Computed properties of InAl4AsSb3P (Cm)

This crystal was derived from GaAl4AsSb4 (Imm2; itself made from AlSb by substitution) by replacing Ga by In, then replacing 25% of the Sb by P in an ordered pattern.

Structure relaxed by HSE06 in the program VASP. Relaxed separately: r2SCAN (VASP) and the machine-learned potential PET-OMat-S.

Computing times, on virtual CPUs of a shared Intel Xeon server
Method | k-points | One run
HSE06 (VASP) | 3×3×3 | 7.4 min on 4 CPUs
r2SCAN (VASP) | 6×6×6 | 5.3 min on 2 CPUs
r2SCAN+D3(BJ) (VASP) | 6×6×6 | 5.3 min on 2 CPUs
mTASK (VASP) | 6×6×6 | 22 min on 2 CPUs
r2SCANh (VASP) | 3×3×3 | 2.2 min on 8 CPUs
PET-OMat-S | n/a | under 1 s on 1 CPU
One run is the wall time to compute the 10-atom cell from scratch, at fixed geometry with those k-points, plus any analysis of its bands, orbitals and charges, which differs between methods. Semilocal runs correct the energies, forces and stresses of HSE06 (VASP) for a coarse k-mesh, and a single run's time leaves them out.

Spin-orbit coupling is left out of the properties listed below, though the crystal holds Sb. The formation energy's elemental references include orthorhombic P. The HSE06 k-mesh is coarse, which can put its gap about 0.1 eV off.

Property | Method and value
Band gap (eV) | HSE06 gives 1.51, r2SCAN gives 1.15
Formation energy (eV/atom) | HSE06 gives −0.364, r2SCAN gives −0.356, PET-OMat-S gives −0.238
Volume per atom (Å³) | HSE06 gives 27.10, r2SCAN gives 27.22, PET-OMat-S gives 27.88
Bulk modulus (GPa) | PET-OMat-S gives 53

mTASK in the program VASP disagrees on the band gap, giving 2.01 eV. PBEsol in the program VASP disagrees on the band gap, giving 0.73 eV.

At 0 K, PET-OMat-S finds no imaginary vibration in a supercell of 80 atoms. Its HSE06 energy of mixing from InAl4AsSb4 and InAl4AsP4 in the Imm2 structure is +31 meV/atom.

{"space_group": "Cm (No. 8)", "abc_angstrom": [22.067, 4.248, 5.999], "angles": [90, 105.51, 90], "sites": [["Al", "2a", 0.903, 0, 0.9345], ["Al", "2a", 0.3082, 0, 0.2874], ["Al", "2a", 0.7023, 0, 0.6856], ["Al", "2a", 0.0954, 0, 0.0797], ["In", "2a", 0.4907, 0, 0.5094], ["As", "2a", 0.9952, 0, 0.7756], ["P", "2a", 0.3981, 0, 0.1396], ["Sb", "2a", 0.8075, 0, 0.551], ["Sb", "2a", 0.2014, 0, 0.9455], ["Sb", "2a", 0.5982, 0, 0.3418]]}